Relaxed structures: BaSnO3

In BaSnO3, one Sn atom in 7 was replaced by Cu or Ag. All runs used one cell of 35 atoms, in which the atoms and the lattice relaxed.

BaSnO3 (Pm-3m), relaxed in r2SCAN+D3(BJ)-ATM:
{"group": "Pm-3m", "cell": {"a": 4.122}, "sites": [["Ba", "1a", 0, 0, 0], ["O", "3c", 0, 0.5, 0.5], ["Sn", "1b", 0.5, 0.5, 0.5]]}

Cu substituting for Sn in BaSnO3 (Pm-3m), 1 in 7, spin-polarized, relaxed in r2SCAN:
{"group": "R-3", "cell": {"a": 15.367, "c": 7.137}, "sites": [["Ba", "3a", 0, 0, 0], ["Ba", "18f", 0.0465, 0.2327, 0.6636], ["Cu", "3b", 0, 0, 0.5], ["O", "9e", 0, 0.5, 0], ["O", "18f", 0.0244, 0.6188, 0.3322], ["O", "18f", 0.0244, 0.1177, 0.3367], ["O", "18f", 0.0713, 0.8575, 0.0006], ["Sn", "18f", 0.047, 0.2378, 0.1666]]}

Cu substituting for Sn in BaSnO3 (Pm-3m), 1 in 7, spin-polarized, relaxed in PBEsol:
{"group": "R-3", "cell": {"a": 15.328, "c": 7.104}, "sites": [["Ba", "3a", 0, 0, 0], ["Ba", "18f", 0.0464, 0.2321, 0.6632], ["Cu", "3b", 0, 0, 0.5], ["O", "9e", 0, 0.5, 0], ["O", "18f", 0.0242, 0.117, 0.3377], ["O", "18f", 0.0244, 0.6185, 0.3321], ["O", "18f", 0.071, 0.8577, 0.0011], ["Sn", "18f", 0.0469, 0.2376, 0.1673]]}

Cu substituting for Sn in BaSnO3 (Pm-3m), 1 in 7, spin-polarized, relaxed in r2SCAN+D3(BJ)-ATM:
{"group": "R-3", "cell": {"a": 15.333, "c": 7.114}, "sites": [["Ba", "3a", 0, 0, 0], ["Ba", "18f", 0.0465, 0.2328, 0.6636], ["Cu", "3b", 0, 0, 0.5], ["O", "9e", 0, 0.5, 0], ["O", "18f", 0.0242, 0.1174, 0.3369], ["O", "18f", 0.0243, 0.6188, 0.3323], ["O", "18f", 0.0713, 0.8575, 0.0006], ["Sn", "18f", 0.047, 0.2377, 0.1668]]}

Ag substituting for Sn in BaSnO3 (Pm-3m), 1 in 7, spin-polarized, relaxed in r2SCAN:
{"group": "R-3", "cell": {"a": 15.468, "c": 7.163}, "sites": [["Ag", "3b", 0, 0, 0.5], ["Ba", "3a", 0, 0, 0], ["Ba", "18f", 0.0467, 0.2337, 0.664], ["O", "9e", 0, 0.5, 0], ["O", "18f", 0.024, 0.6194, 0.3343], ["O", "18f", 0.0248, 0.1215, 0.3305], ["O", "18f", 0.0717, 0.8569, 0.9999], ["Sn", "18f", 0.0478, 0.2397, 0.1639]]}

Ag substituting for Sn in BaSnO3 (Pm-3m), 1 in 7, spin-polarized, relaxed in PBEsol:
{"group": "R-3", "cell": {"a": 15.423, "c": 7.143}, "sites": [["Ag", "3b", 0, 0, 0.5], ["Ba", "3a", 0, 0, 0], ["Ba", "18f", 0.0467, 0.2335, 0.6639], ["O", "9e", 0, 0.5, 0], ["O", "18f", 0.0242, 0.6193, 0.3337], ["O", "18f", 0.0253, 0.1212, 0.3317], ["O", "18f", 0.0715, 0.8572, 0.9998], ["Sn", "18f", 0.0477, 0.2394, 0.1643]]}

Ag substituting for Sn in BaSnO3 (Pm-3m), 1 in 7, spin-polarized, relaxed in r2SCAN+D3(BJ)-ATM:
{"group": "R-3", "cell": {"a": 15.433, "c": 7.148}, "sites": [["Ag", "3b", 0, 0, 0.5], ["Ba", "3a", 0, 0, 0], ["Ba", "18f", 0.0467, 0.2338, 0.6641], ["O", "9e", 0, 0.5, 0], ["O", "18f", 0.0241, 0.6195, 0.3343], ["O", "18f", 0.0251, 0.1216, 0.3306], ["O", "18f", 0.0718, 0.857, 0.9996], ["Sn", "18f", 0.0478, 0.2396, 0.1639]]}
